Relaxed structures: Co3Ni2Si10

In Co3Ni2Si10, one Ni atom in 4 was replaced by Mn, Fe or Cu. All runs used one cell of 30 atoms, in which the atoms and the lattice relaxed.

Co3Ni2Si10 (P-1), relaxed in LDA:
{"group": "P-1", "cell": {"a": 3.74, "b": 6.488, "c": 8.346, "alpha": 97.44, "beta": 102.9, "gamma": 106.73}, "sites": [["Co", "1d", 0.5, 0, 0], ["Co", "2i", 0.3012, 0.2014, 0.4013], ["Ni", "2i", 0.1012, 0.4005, 0.8019], ["Si", "2i", 0.0528, 0.9552, 0.1508], ["Si", "2i", 0.1527, 0.8534, 0.4515], ["Si", "2i", 0.2505, 0.7529, 0.7482], ["Si", "2i", 0.3531, 0.6558, 0.05], ["Si", "2i", 0.45, 0.5485, 0.3517]]}

Mn substituting for Ni in Co3Ni2Si10 (P-1), 1 in 4, relaxed in LDA:
30
Lattice="-6.2052 1.8763 -0.0056 -0.0057 7.486 0.0005 -1.6978 -1.8708 -8.0002" pbc="T T T"
Si -5.674 1.851 -7.598
Si -5.683 5.642 -7.599
Si -7.372 3.747 -6.795
Si -7.359 7.497 -6.794
Mn -5.071 0.004 -6.418
Ni -5.084 3.746 -6.416
Si -2.807 -0.004 -5.994
Si -2.804 3.746 -5.991
Si -4.514 1.851 -5.186
Si -4.523 5.641 -5.192
Co -2.262 1.884 -4.776
Co -2.27 5.604 -4.779
Si -6.21 3.744 -4.395
Si -6.204 7.495 -4.409
Si -1.675 -0.002 -3.633
Si -1.675 3.749 -3.619
Co -5.645 1.887 -3.194
Co -5.651 5.61 -3.194
Si -3.398 1.872 -2.812
Si -3.41 5.617 -2.827
Si -5.099 3.748 -2.01
Si -5.112 7.492 -2.018
Ni -2.821 3.757 -1.611
Ni -2.824 7.474 -1.609
Si -0.539 0.002 -1.185
Si -0.547 3.74 -1.2
Si -2.242 1.869 -0.396
Si -2.242 5.62 -0.397
Co -6.205 3.761 -0.02
Co -0.01 5.602 -0.011

Fe substituting for Ni in Co3Ni2Si10 (P-1), 1 in 4, relaxed in LDA:
30
Lattice="-6.1937 1.8654 0.002 0.0055 7.4799 0.0033 -1.6894 -1.8748 -7.9772" pbc="T T T"
Si -5.651 1.835 -7.561
Si -5.654 5.634 -7.562
Si -7.349 3.726 -6.769
Si -7.322 7.473 -6.764
Fe -5.063 -0.008 -6.394
Ni -5.065 3.733 -6.391
Si -2.811 -0.005 -5.977
Si -2.789 3.74 -5.969
Si -4.502 1.831 -5.177
Si -4.504 5.631 -5.18
Co -2.25 1.875 -4.766
Co -2.252 5.599 -4.77
Si -6.19 3.733 -4.376
Si -6.176 7.479 -4.398
Si -1.671 -0.01 -3.618
Si -1.664 3.741 -3.604
Co -5.628 1.872 -3.183
Co -5.624 5.598 -3.182
Si -3.385 1.867 -2.804
Si -3.386 5.609 -2.815
Si -5.088 3.733 -1.995
Si -5.093 7.474 -2.002
Ni -2.812 3.745 -1.594
Ni -2.809 7.469 -1.593
Si -0.534 0.005 -1.185
Si -0.535 3.737 -1.196
Si -2.24 1.863 -0.374
Si -2.233 5.609 -0.39
Co -6.191 3.744 -0.004
Co -0.004 5.601 -0.005

Cu substituting for Ni in Co3Ni2Si10 (P-1), 1 in 4, relaxed in LDA:
30
Lattice="-6.2333 1.8789 -0.0076 -0.0056 7.497 -0.0017 -1.7075 -1.8711 -7.9798" pbc="T T T"
Si -5.725 1.913 -7.61
Si -5.724 5.592 -7.61
Si -7.409 3.761 -6.783
Si -7.446 7.503 -6.793
Cu -5.107 0.006 -6.404
Ni -5.108 3.753 -6.406
Si -2.785 0.005 -5.962
Si -2.818 3.746 -5.974
Si -4.515 1.916 -5.157
Si -4.517 5.594 -5.157
Co -2.282 1.876 -4.778
Co -2.284 5.626 -4.777
Si -6.269 3.753 -4.382
Si -6.286 7.501 -4.348
Si -1.686 0.009 -3.595
Si -1.691 3.747 -3.602
Co -5.664 1.879 -3.214
Co -5.668 5.63 -3.215
Si -3.42 1.875 -2.808
Si -3.422 5.624 -2.804
Si -5.126 3.756 -2.023
Si -5.123 7.504 -2.019
Ni -2.837 3.75 -1.583
Ni -2.838 7.499 -1.583
Si -0.534 -0.006 -1.212
Si -0.536 3.751 -1.208
Si -2.209 1.878 -0.439
Si -2.222 5.625 -0.407
Co -0.002 1.873 0
Co -6.233 7.503 -0.008
